Tetragonal Nb3Mo2Al from first principles

This crystal was derived from Ti3Mo2Al (P4/mmm) by replacing Ti by Nb.

How was it computed?
Structure relaxed by r2SCAN in our DFT code. Also run on that structure: PBEsol+SOC (VASP). Relaxed separately: the hybrid HSE06 (our DFT code) and PBEsol (our DFT code).

Computing times, on virtual CPUs of a shared AMD EPYC server
Method | k-points | One run
r2SCAN (our DFT code) | 11×11×4 | 33 s on 1 CPU
r2SCAN (VASP) | 11×11×4 | not given
PBEsol (our DFT code) | 11×11×4 | 22 s on 1 CPU
PBEsol+SOC (VASP) | 11×11×4 | not given
rSCAN (VASP) | 11×11×4 | not given
MGGAC (VASP) | 11×11×4 | not given
HSE06 (our DFT code) | 9×9×3 | 39 s on 2 CPUs
One run is the wall time to compute the 6-atom cell from scratch, at fixed geometry with those k-points, plus any analysis of its bands, orbitals and charges, which differs between methods.

HSE06 tends to make a metal's bands too wide and its moments too large, so a GGA is often nearer to measurement. The density of states is a broadened average over interpolated bands, and can be 20% or more from the value at the Fermi level itself.

Where are the atoms?
data_Nb3Mo2Al
_symmetry_space_group_name_H-M 'P4/mmm'
_symmetry_Int_Tables_number 123
_cell_length_a 3.29
_cell_length_b 3.29
_cell_length_c 9.295
_cell_angle_alpha 90
_cell_angle_beta 90
_cell_angle_gamma 90
loop_
_atom_site_label
_atom_site_fract_x
_atom_site_fract_y
_atom_site_fract_z
Al1 0.5 0.5 0.5
Nb1 0 0 0
Nb2 0 0 0.3314
Mo1 0.5 0.5 0.1741

What is known of its stability?
At 0 K, PBEsol finds no imaginary vibration at the zone centre.

What does the calculation predict?
Property | r2SCAN | HSE06 | PBEsol | PBEsol+SOC
Formation energy (eV/atom) | −0.194 | −0.221 | −0.160 | n/a
Volume per atom (Å³) | 16.77 | 16.61 | 16.40 | n/a
Bulk modulus (GPa) | 192 | 200 | 197 | n/a
Density of states at E_F (states/eV per atom) | 0.54 | 0.38 | 0.61 | 0.61
Shear modulus (GPa) | 76 | 88 | 78 | n/a
Debye temperature from elasticity (K) | 397 | 424 | 401 | n/a
Highest phonon at Γ (cm⁻¹) | n/a | 314 | 313 | n/a

It has no band gap in r2SCAN, and the states at the Fermi level are mainly Nb d and Mo d. It has none in HSE06 either.